Relaxed structures: WMo

The amount of Nb in WMo was varied, by putting it in place of one Mo atom in cells of 32, 16 and 8 atoms. In each cell the atoms and the lattice relaxed.

Nb substituting for Mo in WMo (Cmmm), 6.25% Nb, relaxed in PBEsol (Quantum ESPRESSO):
{"group": "Immm", "cell": {"a": 8.896, "b": 8.899, "c": 12.572}, "sites": [["Mo", "2b", 0, 0.5, 0.5], ["Mo", "2c", 0, 0, 0.5], ["Mo", "2d", 0, 0.5, 0], ["Mo", "4i", 0, 0, 0.2507], ["Mo", "4j", 0, 0.5, 0.2498], ["Mo", "8l", 0, 0.2494, 0.3752], ["Mo", "8l", 0, 0.2514, 0.1256], ["Nb", "2a", 0, 0, 0], ["W", "8k", 0.25, 0.25, 0.25], ["W", "8m", 0.2482, 0.5, 0.3742], ["W", "8m", 0.2495, 0, 0.3752], ["W", "8n", 0.2494, 0.2496, 0.5]]}

Nb substituting for Mo in WMo (Cmmm), 12.5% Nb, relaxed in PBEsol (Quantum ESPRESSO):
{"group": "Fmmm", "cell": {"a": 8.901, "b": 8.904, "c": 12.594}, "sites": [["Mo", "4b", 0, 0, 0.5], ["Mo", "8i", 0, 0, 0.2512], ["Mo", "16n", 0.2491, 0, 0.3746], ["Nb", "4a", 0, 0, 0], ["W", "8e", 0.25, 0.25, 0], ["W", "8f", 0.25, 0.25, 0.25], ["W", "16m", 0, 0.2487, 0.3745]]}

Nb substituting for Mo in WMo (Cmmm), 25% Nb, relaxed in PBEsol (Quantum ESPRESSO):
8
Lattice="3.1539 -4.4591 0 -3.1539 -4.4591 0 -3.1539 0 -4.4676" pbc="T T T"
W -1.577 -4.459 -2.234
W -3.154 -2.23 -2.234
W 0 -2.23 -2.234
W -1.577 0 -2.234
Mo 0 -4.459 0
Mo -1.577 -2.23 0
Mo 1.577 -2.23 0
Nb 0 0 0
